Relaxed structures: In2Ga3P2As3

In In2Ga3P2As3, one In atom in 6 (next to 3 As and 1 P) was replaced by Zn or Ge. All runs used one cell of 30 atoms, in which the atoms and the lattice relaxed.

In2Ga3P2As3 (Cm), relaxed in r2SCAN (VASP):
{"group": "Cm", "cell": {"a": 7.051, "b": 4.072, "c": 16.842, "beta": 98.02}, "sites": [["As", "2a", 0.0476, 0, 0.1432], ["As", "2a", 0.2547, 0, 0.7637], ["As", "2a", 0.4457, 0, 0.3369], ["Ga", "2a", 0.104, 0.5, 0.8116], ["Ga", "2a", 0.3968, 0, 0.1907], ["Ga", "2a", 0.4987, 0.5, 0.996], ["In", "2a", 0.2016, 0, 0.6055], ["In", "2a", 0.2996, 0.5, 0.3985], ["P", "2a", 0.1512, 0.5, 0.9533], ["P", "2a", 0.3499, 0.5, 0.5507]]}

In2Ga3P2As3 (Cm), relaxed in PBEsol (VASP):
{"group": "Cm", "cell": {"a": 7.034, "b": 4.062, "c": 16.795, "beta": 98.02}, "sites": [["As", "2a", 0.0477, 0, 0.1431], ["As", "2a", 0.2546, 0, 0.7636], ["As", "2a", 0.4459, 0, 0.337], ["Ga", "2a", 0.1039, 0.5, 0.8115], ["Ga", "2a", 0.3969, 0, 0.1906], ["Ga", "2a", 0.4986, 0.5, 0.9956], ["In", "2a", 0.2015, 0, 0.6055], ["In", "2a", 0.2999, 0.5, 0.3989], ["P", "2a", 0.1512, 0.5, 0.9533], ["P", "2a", 0.3499, 0.5, 0.5509]]}

Zn substituting for In (next to 3 As and 1 P) in In2Ga3P2As3 (Cm), 1 in 6, relaxed in r2SCAN (VASP):
30
Lattice="6.0526 -3.4945 -0.0006 6.0555 3.4994 -0.0003 -2.0187 1.1655 16.6292" pbc="T T T"
Ga -0.002 0.001 0.061
Ga 4.043 0.002 0.058
Ga 8.075 -0.003 0.058
P 2.021 -1.167 0.77
P 6.056 -1.163 0.78
P 4.039 2.331 0.781
Ga 2.017 -1.165 3.138
Ga 6.054 -1.163 3.144
Ga 4.037 2.333 3.144
As 4.037 -2.331 3.95
As 2.018 1.164 3.952
As 6.057 1.17 3.951
In 4.068 -2.349 6.592
In 1.991 1.146 6.594
In 6.058 1.202 6.593
P 4.041 -0.001 7.492
P 8.077 0 7.492
P 0.003 -0.002 7.6
Zn -0.013 0.007 9.927
In 4.03 0.004 10.026
In 8.067 0.007 10.025
As 6.05 -1.309 10.984
As 1.88 -1.086 10.981
As 4.162 2.409 10.984
Ga 2.004 -1.157 13.41
Ga 6.05 -1.173 13.413
Ga 4.044 2.341 13.413
As 4.025 -2.324 14.233
As 2.024 1.171 14.233
As 6.053 1.161 14.233

Zn substituting for In (next to 3 As and 1 P) in In2Ga3P2As3 (Cm), 1 in 6, relaxed in PBEsol (VASP):
30
Lattice="6.0376 -3.4858 -0.0002 6.0403 3.4905 -0.0001 -2.0129 1.1622 16.5816" pbc="T T T"
Ga -0.005 0.003 0.065
Ga 4.03 0.004 0.062
Ga 8.051 -0.002 0.062
P 2.013 -1.162 0.767
P 6.038 -1.159 0.779
P 4.026 2.327 0.779
Ga 2.013 -1.162 3.129
Ga 6.039 -1.161 3.138
Ga 4.028 2.327 3.138
As 4.026 -2.325 3.943
As 2.014 1.16 3.944
As 6.042 1.166 3.944
In 4.055 -2.341 6.576
In 1.988 1.144 6.576
In 6.043 1.197 6.576
P 4.031 0 7.474
P 8.056 0 7.473
P 0.003 -0.002 7.573
Zn -0.005 0.003 9.884
In 4.022 0.004 10
In 8.048 0.005 9.999
As 6.036 -1.318 10.946
As 1.871 -1.08 10.946
As 4.163 2.408 10.946
Ga 2.003 -1.157 13.371
Ga 6.036 -1.168 13.371
Ga 4.033 2.333 13.372
As 4.018 -2.32 14.194
As 2.018 1.168 14.192
As 6.038 1.159 14.192

Ge substituting for In (next to 3 As and 1 P) in In2Ga3P2As3 (Cm), 1 in 6, relaxed in r2SCAN (VASP):
30
Lattice="6.0932 -3.5179 0.0115 6.0856 3.5048 0.0058 -2.0075 1.159 16.688" pbc="T T T"
Ga -0.001 0.001 0.077
Ga 4.062 -0.005 0.083
Ga 8.121 -0.01 0.089
P 2.03 -1.172 0.779
P 6.089 -1.174 0.785
P 4.054 2.336 0.779
Ga 2.029 -1.172 3.145
Ga 4.061 2.334 3.146
Ga 6.095 -1.179 3.151
As 4.066 -2.348 3.946
As 2.025 1.167 3.952
As 6.087 1.168 3.958
In 4.095 -2.364 6.582
In 2.007 1.148 6.589
In 6.095 1.193 6.594
P 4.063 -0.008 7.483
P 8.124 -0.01 7.489
P -0.003 0.002 7.639
In 4.083 -0.02 10.004
In 8.145 -0.021 10.01
Ge 0.023 -0.014 10.083
As 4.156 2.369 11.049
As 6.112 -1.278 11.054
As 1.972 -1.139 11.051
Ga 2.037 -1.176 13.525
Ga 6.114 -1.214 13.527
Ga 4.101 2.335 13.521
As 4.077 -2.354 14.304
As 6.109 1.14 14.302
As 2.06 1.162 14.296

Ge substituting for In (next to 3 As and 1 P) in In2Ga3P2As3 (Cm), 1 in 6, relaxed in PBEsol (VASP):
30
Lattice="6.0913 -3.5168 0.0127 6.083 3.5024 0.0064 -2.0043 1.1572 16.5846" pbc="T T T"
Ga 0 0 0.088
Ga 4.063 -0.004 0.087
Ga 8.118 -0.014 0.094
P 2.033 -1.174 0.766
P 6.087 -1.173 0.78
P 4.051 2.334 0.773
Ga 2.031 -1.173 3.128
Ga 6.091 -1.174 3.14
Ga 4.054 2.331 3.134
As 4.066 -2.348 3.926
As 2.017 1.164 3.93
As 6.083 1.173 3.937
In 4.09 -2.362 6.551
In 2.003 1.148 6.556
In 6.091 1.194 6.563
P 4.06 -0.006 7.43
P 8.118 -0.01 7.436
P -0.006 0.004 7.611
In 4.084 -0.023 9.937
In 8.145 -0.023 9.944
Ge 0.024 -0.014 10.022
As 6.113 -1.276 10.974
As 1.975 -1.14 10.97
As 4.154 2.363 10.968
Ga 2.041 -1.178 13.446
Ga 6.119 -1.224 13.448
Ga 4.111 2.332 13.442
As 4.077 -2.354 14.212
As 6.114 1.129 14.206
As 2.071 1.16 14.2
